LiBi5V4O18 (Cm)

The starting structure is that of NaBi5Ta4O18 (Cm), with Ta replaced by V, and Na replaced by Li.

Method
VASP relaxed the atoms and the lattice in PBE+U, with PBE PAW potentials (Li_sv, O, V_pv, Bi), a 520 eV cutoff, Gaussian smearing of 0.05 eV, U = 3.25 eV on V d and 4×4×4 k-points along the computed cell's own vectors. r2SCAN was run once at that geometry, with no U, from the same starting spins. The spins are collinear and spin–orbit coupling is left out, so no moment has an orbital part. An atom's moment is the part within a sphere round it, so the atoms' moments needn't add up to the cell's.

Computing times, on virtual CPUs of a shared Intel Xeon server
Method | k-points | Work | Runs | Total CPU time
PBE+U (VASP) | 4×4×4 | 1 cell of 28 atoms, relaxed | 11 | 12 h
r2SCAN (VASP) | 4×4×4 | 1 cell of 28 atoms, fixed geometry | 1 | 3 h
A total includes any relaxation, mostly from another method's geometry, and further runs for band edges, spin states, other properties or references, whose cells and meshes can differ.

The PBE+U formation energy is against the pure elements, each relaxed by the same method but with no U on V. It includes the fitted corrections of Wang et al. (2021) that the Materials Project uses: −0.687 eV for each O and −1.700 eV for each V. In a test on known compounds, such values lay typically 0.05 eV per atom from measured enthalpies, and over 0.18 in one case of ten. It doesn't show whether the crystal is stable against other compounds.

Structure
The crystal is monoclinic, Cm (No. 8), with a = 5.532 Å, b = 23.857 Å, c = 5.563 Å, β = 94.9°. These and the sites are of the conventional cell, and the computed one has 28 atoms.

Element | Site | Position | Spin moment in PBE+U (μB) | Spin moment in r2SCAN (μB)
Li | 2a | 0.6434, 0, 0.5367 | 0.00 | 0.00
O | 4b | 0.0576, 0.0835, 0.1319 | 0.00 | 0.00
O | 4b | 0.4838, 0.4082, 0.6332 | 0.00 | 0.00
O | 4b | 0.0036, 0.2466, 0.2525 | 0.00 | 0.00
O | 4b | 0.4866, 0.2486, 0.7561 | 0.00 | 0.00
O | 4b | 0.0812, 0.4394, 0.2099 | 0.00 | 0.00
O | 4b | 0.4674, 0.0645, 0.7143 | 0.00 | 0.00
O | 2a | 0.8273, 0, 0.8760 | 0.00 | 0.00
O | 2a | 0.2106, 0, 0.4029 | 0.00 | 0.00
O | 4b | 0.1903, 0.3493, 0.9382 | 0.00 | 0.00
O | 4b | 0.3265, 0.1512, 0.4224 | 0.00 | 0.00
V | 4b | 0.2462, 0.4212, 0.9789 | 0.00 | 0.00
V | 4b | 0.2303, 0.0817, 0.4809 | 0.00 | 0.00
Bi | 2a | 0.2297, 0, 0.9999 | 0.00 | 0.00
Bi | 4b | 0.2561, 0.1971, 0.0296 | 0.00 | 0.00
Bi | 4b | 0.2150, 0.3046, 0.5349 | 0.00 | 0.00

Results
Net spin moment of the 28-atom cell: PBE+U gives 0.00 μB, r2SCAN gives 0.01 μB
Formation energy: PBE+U gives −2.069 eV/atom
Volume: PBE+U gives 13.06 Å³ per atom

In PBE+U the state given has no atom with a moment of 0.1 μB or more, and a gap at the computed k-points. Its spins started with sizes of 3 μB on V. The crystal was first relaxed from a start with parallel spins, and two other patterns of signs were then tried at that geometry. Both ended with much the same moments as the first. An order that wasn't tried may lie lower. The relaxation kept the symmetry of the atoms and their starting spins. Any distortions of under 0.02 Å were then averaged out.